Relaxed structures: Bi4Te3Se3

Biaxial strain was applied to a sheet of Bi4Te3Se3 in its plane. Positive strain is tensile. Only the atoms relaxed in the strained cells.

A sheet of Bi4Te3Se3, +0.75% biaxial strain in its plane, relaxed in PBE (GPAW):
10
Lattice="0 4.3339 0 -7.5126 0 0 0 0 20.4046" pbc="T T F"
Te -2.486 0 6.51
Se -6.274 2.167 6.662
Bi -5.083 0 8.177
Bi -1.168 2.167 8.243
Se 0 0 10.202
Te -3.756 2.167 10.202
Bi -2.429 0 12.227
Bi -6.345 2.167 12.162
Se -1.238 2.167 13.742
Te -5.027 0 13.894

A sheet of Bi4Te3Se3, +1.5% biaxial strain in its plane, relaxed in PBE (GPAW):
10
Lattice="0 4.3662 0 -7.5685 0 0 0 0 20.4046" pbc="T T F"
Te -2.505 0 6.538
Se -6.322 2.183 6.692
Bi -5.123 0 8.191
Bi -1.176 2.183 8.254
Se 0 0 10.202
Te -3.784 2.183 10.202
Bi -2.445 0 12.213
Bi -6.392 2.183 12.15
Se -1.246 2.183 13.712
Te -5.063 0 13.867

A sheet of Bi4Te3Se3, +2.25% biaxial strain in its plane, relaxed in PBE (GPAW):
10
Lattice="0 4.3984 0 -7.6244 0 0 0 0 20.4046" pbc="T T F"
Te -2.524 0 6.565
Se -6.369 2.199 6.723
Bi -5.163 0 8.206
Bi -1.184 2.199 8.266
Se 0 0 10.202
Te -3.812 2.199 10.202
Bi -6.44 2.199 12.139
Bi -2.462 0 12.199
Se -1.255 2.199 13.682
Te -5.1 0 13.839
